Relaxed structures: Ca2TiCrO6

Hydrostatic pressure was applied to Ca2TiCrO6. The atoms and the lattice relaxed at each pressure.

Ca2TiCrO6 (P4/mmm), at 4 GPa, spin-polarized, relaxed in PBE (VASP):
{"group": "P4/mmm", "cell": {"a": 3.802, "c": 7.633}, "sites": [["Ca", "2g", 0, 0, 0.2461], ["Cr", "1c", 0.5, 0.5, 0], ["O", "2e", 0, 0.5, 0.5], ["O", "2f", 0, 0.5, 0], ["O", "2h", 0.5, 0.5, 0.2462], ["Ti", "1d", 0.5, 0.5, 0.5]]}

Ca2TiCrO6 (P4/mmm), at 8 GPa, spin-polarized, relaxed in PBE (VASP):
{"group": "P4/mmm", "cell": {"a": 3.778, "c": 7.582}, "sites": [["Ca", "2g", 0, 0, 0.2463], ["Cr", "1c", 0.5, 0.5, 0], ["O", "2e", 0, 0.5, 0.5], ["O", "2f", 0, 0.5, 0], ["O", "2h", 0.5, 0.5, 0.2463], ["Ti", "1d", 0.5, 0.5, 0.5]]}

Ca2TiCrO6 (P4/mmm), at 12 GPa, spin-polarized, relaxed in PBE (VASP):
{"group": "P4/mmm", "cell": {"a": 3.755, "c": 7.536}, "sites": [["Ca", "2g", 0, 0, 0.2465], ["Cr", "1c", 0.5, 0.5, 0], ["O", "2e", 0, 0.5, 0.5], ["O", "2f", 0, 0.5, 0], ["O", "2h", 0.5, 0.5, 0.2463], ["Ti", "1d", 0.5, 0.5, 0.5]]}
